Relaxed structures: Sr2CaO3

Biaxial strain was applied to Sr2CaO3 in the (0001) plane. Positive strain is tensile. Indices refer to the conventional cell of the ordered crystal (P-3m1). On the cubic axes of the simpler crystal in which Ca and Sr aren't told apart, (0001) is of the type {111}. The atoms and the rest of the lattice relaxed, so that the only stress is the imposed one.

Sr2CaO3 (P-3m1), relaxed in revPBE+D3 (SIESTA):
{"group": "P-3m1", "cell": {"a": 3.575, "c": 8.769}, "sites": [["Ca", "1b", 0, 0, 0.5], ["O", "1a", 0, 0, 0], ["O", "2d", "1/3", "2/3", 0.346], ["Sr", "2d", "1/3", "2/3", 0.8269]]}

Sr2CaO3 (P-3m1), -2.4% biaxial strain in the (0001) plane, relaxed in PBE (VASP):
{"group": "P-3m1", "cell": {"a": 3.508, "c": 8.944}, "sites": [["Ca", "1b", 0, 0, 0.5], ["O", "1a", 0, 0, 0], ["O", "2d", "1/3", "2/3", 0.3458], ["Sr", "2d", "1/3", "2/3", 0.8271]]}

Sr2CaO3 (P-3m1), -2.4% biaxial strain in the (0001) plane, relaxed in revPBE+D3 (SIESTA):
{"group": "P-3m1", "cell": {"a": 3.489, "c": 8.898}, "sites": [["Ca", "1b", 0, 0, 0.5], ["O", "1a", 0, 0, 0], ["O", "2d", "1/3", "2/3", 0.3463], ["Sr", "2d", "1/3", "2/3", 0.8269]]}

Sr2CaO3 (P-3m1), -1.2% biaxial strain in the (0001) plane, relaxed in PBE (VASP):
{"group": "P-3m1", "cell": {"a": 3.551, "c": 8.881}, "sites": [["Ca", "1b", 0, 0, 0.5], ["O", "1a", 0, 0, 0], ["O", "2d", "1/3", "2/3", 0.3456], ["Sr", "2d", "1/3", "2/3", 0.8272]]}

Sr2CaO3 (P-3m1), -1.2% biaxial strain in the (0001) plane, relaxed in revPBE+D3 (SIESTA):
{"group": "P-3m1", "cell": {"a": 3.532, "c": 8.834}, "sites": [["Ca", "1b", 0, 0, 0.5], ["O", "1a", 0, 0, 0], ["O", "2d", "1/3", "2/3", 0.3462], ["Sr", "2d", "1/3", "2/3", 0.8269]]}

Sr2CaO3 (P-3m1), +1.2% biaxial strain in the (0001) plane, relaxed in PBE (VASP):
{"group": "P-3m1", "cell": {"a": 3.638, "c": 8.756}, "sites": [["Ca", "1b", 0, 0, 0.5], ["O", "1a", 0, 0, 0], ["O", "2d", "1/3", "2/3", 0.3453], ["Sr", "2d", "1/3", "2/3", 0.8272]]}

Sr2CaO3 (P-3m1), +1.2% biaxial strain in the (0001) plane, relaxed in revPBE+D3 (SIESTA):
{"group": "P-3m1", "cell": {"a": 3.617, "c": 8.704}, "sites": [["Ca", "1b", 0, 0, 0.5], ["O", "1a", 0, 0, 0], ["O", "2d", "1/3", "2/3", 0.3459], ["Sr", "2d", "1/3", "2/3", 0.8269]]}

Sr2CaO3 (P-3m1), +2.4% biaxial strain in the (0001) plane, relaxed in PBE (VASP):
{"group": "P-3m1", "cell": {"a": 3.681, "c": 8.693}, "sites": [["Ca", "1b", 0, 0, 0.5], ["O", "1a", 0, 0, 0], ["O", "2d", "1/3", "2/3", 0.3451], ["Sr", "2d", "1/3", "2/3", 0.8272]]}

Sr2CaO3 (P-3m1), +2.4% biaxial strain in the (0001) plane, relaxed in PBEsol (GPAW):
{"group": "P-3m1", "cell": {"a": 3.631, "c": 8.567}, "sites": [["Ca", "1b", 0, 0, 0.5], ["O", "1a", 0, 0, 0], ["O", "2d", "1/3", "2/3", 0.3454], ["Sr", "2d", "1/3", "2/3", 0.8271]]}

Sr2CaO3 (P-3m1), +2.4% biaxial strain in the (0001) plane, relaxed in revPBE+D3 (SIESTA):
{"group": "P-3m1", "cell": {"a": 3.66, "c": 8.637}, "sites": [["Ca", "1b", 0, 0, 0.5], ["O", "1a", 0, 0, 0], ["O", "2d", "1/3", "2/3", 0.3457], ["Sr", "2d", "1/3", "2/3", 0.8269]]}

Sr2CaO3 (P-3m1), +2.4% biaxial strain in the (0001) plane, other dimensions held, relaxed in PBE (VASP):
{"group": "P-3m1", "cell": {"a": 3.681, "c": 8.819}, "sites": [["Ca", "1b", 0, 0, 0.5], ["O", "1a", 0, 0, 0], ["O", "2d", "1/3", "2/3", 0.3448], ["Sr", "2d", "1/3", "2/3", 0.8274]]}

Sr2CaO3 (P-3m1), +2.4% biaxial strain in the (0001) plane, other dimensions held, relaxed in revPBE+D3 (SIESTA):
{"group": "P-3m1", "cell": {"a": 3.66, "c": 8.769}, "sites": [["Ca", "1b", 0, 0, 0.5], ["O", "1a", 0, 0, 0], ["O", "2d", "1/3", "2/3", 0.3454], ["Sr", "2d", "1/3", "2/3", 0.8271]]}
